Relaxed structures: Co

The outermost plane of Co on both faces of a (111) film of Co was replaced by Fe, Pd or Pt. The film has 5 atoms in its cell. They relaxed, at the in-plane lattice that an earlier step gave it.

A (111) film of Co, about 10 Å thick, spin-polarized, relaxed in PBEsol (VASP):
5
Lattice="2.4481 0 0 -1.224 2.1201 0 0 0 21.0268" pbc="T T F"
Co 0 1.413 6.547
Co 1.224 0.707 8.492
Co 0 0 10.513
Co 0 1.413 12.535
Co 1.224 0.707 14.48

A (111) film of Co, about 10 Å thick, with Fe for the outermost Co, spin-polarized, relaxed in PBEsol (VASP):
5
Lattice="2.4481 0 0 -1.224 2.1201 0 0 0 20.9339" pbc="T T F"
Fe 0 1.413 6.437
Co 1.224 0.707 8.476
Co 0 0 10.467
Co 0 1.413 12.458
Fe 1.224 0.707 14.497

A (111) film of Co, about 10 Å thick, with Pd for the outermost Co, spin-polarized, relaxed in PBEsol (VASP):
5
Lattice="2.4481 0 0 -1.224 2.1201 0 0 0 20.9339" pbc="T T F"
Pd 0 1.413 6.271
Co 1.224 0.707 8.491
Co 0 0 10.467
Co 0 1.413 12.442
Pd 1.224 0.707 14.663

A (111) film of Co, about 10 Å thick, with Pt for the outermost Co, spin-polarized, relaxed in PBEsol (VASP):
5
Lattice="2.4481 0 0 -1.224 2.1201 0 0 0 20.9339" pbc="T T F"
Pt 0 1.413 6.247
Co 1.224 0.707 8.494
Co 0 0 10.467
Co 0 1.413 12.44
Pt 1.224 0.707 14.687
